Relaxed structures: RhSn4

Films of RhSn4 with (110) faces were cut to different thicknesses. Each has the bulk's composition, and bare surfaces. The in-plane lattice was held at the bulk's, and all atoms relaxed.

RhSn4 (Ccce), relaxed in PBEsol (VASP):
{"group": "Ccce", "origin": 2, "cell": {"a": 6.313, "b": 11.527, "c": 6.246}, "sites": [["Rh", "4a", 0, 0.25, 0.25], ["Sn", "16i", 0.1763, 0.1232, 0.5739]]}

The (110) surface of RhSn4 (Ccce), 5.5 Å film, relaxed in r2SCAN (VASP):
10
Lattice="6.273 0 0 0 6.6719 0 0 0 17.9492" pbc="T T F"
Sn 1.795 1.119 7.022
Sn 4.478 3.499 7.022
Sn 4.644 0.195 7.949
Sn 1.628 4.423 7.949
Rh 0 2.309 8.669
Rh 3.136 2.309 9.28
Sn 1.508 0.195 10
Sn 4.765 4.423 10
Sn 4.932 1.119 10.928
Sn 1.341 3.499 10.928

The (110) surface of RhSn4 (Ccce), 5.5 Å film, relaxed in PBEsol (VASP):
10
Lattice="6.2464 0 0 0 6.5711 0 0 0 17.9492" pbc="T T F"
Sn 1.793 1.109 7.028
Sn 4.453 3.439 7.027
Sn 4.636 0.171 7.948
Sn 1.611 4.377 7.948
Rh 0 2.274 8.678
Rh 3.123 2.274 9.272
Sn 1.512 0.172 10.002
Sn 4.734 4.377 10.001
Sn 4.917 1.11 10.922
Sn 1.33 3.439 10.922

The (110) surface of RhSn4 (Ccce), 8.3 Å film, relaxed in r2SCAN (VASP):
15
Lattice="6.273 0 0 0 6.6719 0 0 0 20.7174" pbc="T T F"
Sn 1.374 6.308 6.693
Sn 4.249 6.46 7.433
Rh 6.143 1.574 7.831
Sn 4.332 3.509 7.901
Sn 1.199 3.851 8.415
Sn 1.885 0.851 9.417
Sn 5.036 1.232 10.221
Rh 3.027 3.079 10.359
Sn 5.036 4.925 10.496
Sn 1.885 5.306 11.3
Sn 1.199 2.307 12.303
Sn 4.332 2.648 12.816
Rh 6.143 4.583 12.886
Sn 4.249 6.369 13.284
Sn 1.374 6.521 14.024

The (110) surface of RhSn4 (Ccce), 8.3 Å film, relaxed in PBEsol (VASP):
15
Lattice="6.2464 0 0 0 6.5711 0 0 0 20.7174" pbc="T T F"
Sn 1.38 6.195 6.683
Sn 4.252 6.285 7.509
Rh 6.126 1.508 7.854
Sn 4.203 3.305 7.861
Sn 1.139 3.803 8.468
Sn 1.931 0.818 9.39
Sn 5.077 1.25 10.293
Rh 3.029 3.032 10.359
Sn 5.077 4.814 10.424
Sn 1.931 5.246 11.328
Sn 1.139 2.261 12.249
Sn 4.203 2.759 12.856
Rh 6.126 4.556 12.864
Sn 4.252 6.35 13.208
Sn 1.38 6.44 14.035

The (110) surface of RhSn4 (Ccce), 11.1 Å film, relaxed in r2SCAN (VASP):
20
Lattice="6.273 0 0 0 6.6719 0 0 0 23.4856" pbc="T T F"
Sn 1.709 6.332 6.703
Sn 4.583 6.391 7.547
Rh 0.187 1.578 7.828
Sn 4.518 3.406 7.92
Sn 1.431 3.877 8.432
Sn 2.21 0.846 9.422
Sn 5.286 1.302 10.213
Rh 3.228 3.105 10.443
Sn 5.224 4.959 10.491
Sn 1.954 5.312 11.328
Sn 1.182 2.384 12.158
Sn 4.185 2.737 12.995
Rh 6.181 4.592 13.043
Sn 4.123 6.395 13.273
Sn 0.927 0.179 14.063
Sn 1.706 3.82 15.054
Sn 4.891 4.291 15.566
Rh 2.949 6.119 15.657
Sn 4.826 1.305 15.939
Sn 1.427 1.365 16.783

The (110) surface of RhSn4 (Ccce), 11.1 Å film, relaxed in PBEsol (VASP):
20
Lattice="6.2464 0 0 0 6.5711 0 0 0 23.4856" pbc="T T F"
Sn 1.673 6.202 6.689
Sn 4.546 6.244 7.559
Rh 0.163 1.515 7.833
Sn 4.405 3.26 7.915
Sn 1.342 3.82 8.5
Sn 2.194 0.795 9.4
Sn 5.25 1.262 10.234
Rh 3.189 3.044 10.436
Sn 5.221 4.826 10.491
Sn 1.985 5.249 11.386
Sn 1.138 2.331 12.099
Sn 4.148 2.754 12.994
Rh 6.181 4.537 13.049
Sn 4.12 6.318 13.252
Sn 0.929 0.214 14.086
Sn 1.781 3.76 14.986
Sn 4.965 4.321 15.571
Rh 2.961 6.066 15.653
Sn 4.823 1.337 15.927
Sn 1.45 1.378 16.797
